Computed properties of Ca2SnGeSe4 (P2/m)

The starting structure is a calculated one from the Alexandria database (agm004810222).

We optimised the atoms and lattice with plane-wave r2SCAN in our DFT code, keeping the symmetry. For comparison we relaxed it with the hybrid HSE06 (our DFT code) and PBEsol (our DFT code).

Computing times, on virtual CPUs of a shared AMD EPYC server
Method | k-points | One run
r2SCAN (our DFT code) | 4×6×4 | 61 s on 1 CPU
PBEsol (our DFT code) | 4×6×4 | 49 s on 1 CPU
TPSS (VASP) | 4×6×4 | not given
DD-PBE0 (our DFT code) | 2×4×2 | 47 s on 1 CPU
HSE06 (our DFT code) | 2×4×2 | 50 s on 1 CPU
One run is the wall time to compute the 8-atom cell from scratch, at fixed geometry with those k-points, plus any analysis of its bands, orbitals and charges, which differs between methods. One run of DD-PBE0 (our DFT code) leaves out the run for its permittivity. Semilocal runs correct the energies, forces and stresses of HSE06 (our DFT code) for a coarse k-mesh, and a single run's time leaves them out.

The HSE06 k-mesh is coarse, which can put its gap about 0.05 eV off.

data_Ca2SnGeSe4
_symmetry_space_group_name_H-M 'P2/m'
_symmetry_Int_Tables_number 10
_cell_length_a 7.237
_cell_length_b 4.174
_cell_length_c 7.278
_cell_angle_alpha 90
_cell_angle_beta 109.32
_cell_angle_gamma 90
loop_
_atom_site_label
_atom_site_fract_x
_atom_site_fract_y
_atom_site_fract_z
Ca1 0 0 0
Ca2 0.5 0.5 0
Ge1 0.5 0 0.5
Se1 0.7415 0 0.2478
Se2 0.2591 0.5 0.2542
Sn1 0 0.5 0.5

Band gap (eV): r2SCAN gives 1.23, HSE06 gives 1.50, PBEsol gives 0.87
Formation energy (eV/atom): r2SCAN gives −1.229, HSE06 gives −1.176, PBEsol gives −1.128
Volume per atom (Å³): r2SCAN gives 25.93, HSE06 gives 25.94, PBEsol gives 25.07
Bulk modulus (GPa): HSE06 gives 54, PBEsol gives 55
Harmonic-mean electron mass (m_e): r2SCAN gives 0.238, HSE06 gives 0.228, PBEsol gives 0.202

In r2SCAN the gap is direct; the valence edge is mainly Se p and Sn s; the conduction edge is mainly Ge p and Se s. AK13 in the program VASP disagrees on the harmonic-mean electron mass, giving 0.385 m_e.

At 0 K, r2SCAN finds it unstable, with imaginary vibration at the zone centre (down to 57i cm⁻¹), though PBEsol finds no imaginary vibration at the zone centre.